Relaxed structures: In2BiTe

In In2BiTe, every Te atom was replaced by S or Se. Each began in the structure of In2BiTe, and the atoms and the lattice relaxed within its symmetry.

In2BiTe (R-3m), relaxed in LDA (GPAW):
{"group": "R-3m", "cell": {"a": 4.245, "c": 21.777}, "sites": [["Bi", "3a", 0, 0, 0], ["In", "6c", 0, 0, 0.2499], ["Te", "3b", 0, 0, 0.5]]}

In2BiTe (R-3m), relaxed in r2SCAN+D4 (VASP):
{"group": "R-3m", "cell": {"a": 4.353, "c": 21.948}, "sites": [["Bi", "3a", 0, 0, 0], ["In", "6c", 0, 0, 0.2509], ["Te", "3b", 0, 0, 0.5]]}

In2BiTe (R-3m), relaxed in rMS-RPBEl (VASP):
{"group": "R-3m", "cell": {"a": 4.338, "c": 22.338}, "sites": [["Bi", "3a", 0, 0, 0], ["In", "6c", 0, 0, 0.2501], ["Te", "3b", 0, 0, 0.5]]}

In2BiTe (R-3m), relaxed in HSE06 (VASP):
{"group": "R-3m", "cell": {"a": 4.337, "c": 22.055}, "sites": [["Bi", "3a", 0, 0, 0], ["In", "6c", 0, 0, 0.2506], ["Te", "3b", 0, 0, 0.5]]}

In2BiS (R-3m), relaxed in PBEsol (VASP):
{"group": "R-3m", "cell": {"a": 4.019, "c": 22.103}, "sites": [["Bi", "3a", 0, 0, 0], ["In", "6c", 0, 0, 0.2395], ["S", "3b", 0, 0, 0.5]]}

In2BiS (R-3m), relaxed in r2SCAN+D4 (VASP):
{"group": "R-3m", "cell": {"a": 4.132, "c": 21.221}, "sites": [["Bi", "3a", 0, 0, 0], ["In", "6c", 0, 0, 0.2419], ["S", "3b", 0, 0, 0.5]]}

In2BiS (R-3m), relaxed in rMS-RPBEl (VASP):
{"group": "R-3m", "cell": {"a": 4.077, "c": 22.315}, "sites": [["Bi", "3a", 0, 0, 0], ["In", "6c", 0, 0, 0.2402], ["S", "3b", 0, 0, 0.5]]}

In2BiS (R-3m), relaxed in LDA (SIESTA):
{"group": "R-3m", "cell": {"a": 4.024, "c": 21.623}, "sites": [["Bi", "3a", 0, 0, 0], ["In", "6c", 0, 0, 0.24], ["S", "3b", 0, 0, 0.5]]}

In2BiSe (R-3m), relaxed in LDA (GPAW):
{"group": "R-3m", "cell": {"a": 4.123, "c": 21.262}, "sites": [["Bi", "3a", 0, 0, 0], ["In", "6c", 0, 0, 0.2446], ["Se", "3b", 0, 0, 0.5]]}

In2BiSe (R-3m), relaxed in r2SCAN+D4 (VASP):
{"group": "R-3m", "cell": {"a": 4.221, "c": 21.425}, "sites": [["Bi", "3a", 0, 0, 0], ["In", "6c", 0, 0, 0.2456], ["Se", "3b", 0, 0, 0.5]]}

In2BiSe (R-3m), relaxed in rMS-RPBEl (VASP):
{"group": "R-3m", "cell": {"a": 4.228, "c": 21.742}, "sites": [["Bi", "3a", 0, 0, 0], ["In", "6c", 0, 0, 0.2456], ["Se", "3b", 0, 0, 0.5]]}

In2BiSe (R-3m), relaxed in HSE06 (VASP):
{"group": "R-3m", "cell": {"a": 4.209, "c": 21.566}, "sites": [["Bi", "3a", 0, 0, 0], ["In", "6c", 0, 0, 0.2456], ["Se", "3b", 0, 0, 0.5]]}

In2BiSe (R-3m), held on the lattice of In2BiTe, relaxed in r2SCAN (VASP):
{"group": "R-3m", "cell": {"a": 4.379, "c": 21.967}, "sites": [["Bi", "3a", 0, 0, 0], ["In", "6c", 0, 0, 0.2461], ["Se", "3b", 0, 0, 0.5]]}

In2BiSe (R-3m), held on the lattice of In2BiTe, relaxed in r2SCAN+D4 (VASP):
{"group": "R-3m", "cell": {"a": 4.354, "c": 21.935}, "sites": [["Bi", "3a", 0, 0, 0], ["In", "6c", 0, 0, 0.2459], ["Se", "3b", 0, 0, 0.5]]}

In2BiSe (R-3m), held on the lattice of In2BiTe, relaxed in rMS-RPBEl (VASP):
{"group": "R-3m", "cell": {"a": 4.339, "c": 22.335}, "sites": [["Bi", "3a", 0, 0, 0], ["In", "6c", 0, 0, 0.2457], ["Se", "3b", 0, 0, 0.5]]}

In2BiSe (R-3m), held on the lattice of In2BiTe, relaxed in LDA (SIESTA):
{"group": "R-3m", "cell": {"a": 4.274, "c": 21.914}, "sites": [["Bi", "3a", 0, 0, 0], ["In", "6c", 0, 0, 0.245], ["Se", "3b", 0, 0, 0.5]]}
